Relaxed structures: WMo3N4

In WMo3N4, one W atom in 4 was replaced by Sb or Ta. All runs used one cell of 32 atoms, in which the atoms and the lattice relaxed.

Sb substituting for W in WMo3N4 (P-3m1), 1 in 4, relaxed in LDA (VASP):
{"group": "P-3m1", "cell": {"a": 5.668, "c": 11.476}, "sites": [["Mo", "1b", 0, 0, 0.5], ["Mo", "2c", 0, 0, 0.2553], ["Mo", "3f", 0, 0.5, 0.5], ["Mo", "6i", 0.0019, 0.5009, 0.2561], ["N", "2d", "1/3", "2/3", 0.627], ["N", "2d", "1/3", "2/3", 0.8689], ["N", "6i", 0.1666, 0.3332, 0.3744], ["N", "6i", 0.1747, 0.3495, 0.1425], ["Sb", "1a", 0, 0, 0], ["W", "3e", 0, 0.5, 0]]}

Ta substituting for W in WMo3N4 (P-3m1), 1 in 4, relaxed in LDA (VASP):
{"group": "P-3m1", "cell": {"a": 5.649, "c": 11.318}, "sites": [["Mo", "1b", 0, 0, 0.5], ["Mo", "2c", 0, 0, 0.2518], ["Mo", "3f", 0, 0.5, 0.5], ["Mo", "6i", 0, 0.5, 0.2517], ["N", "2d", "1/3", "2/3", 0.6285], ["N", "2d", "1/3", "2/3", 0.871], ["N", "6i", 0.1668, 0.3336, 0.3719], ["N", "6i", 0.1672, 0.3344, 0.13], ["Ta", "1a", 0, 0, 0], ["W", "3e", 0, 0.5, 0]]}
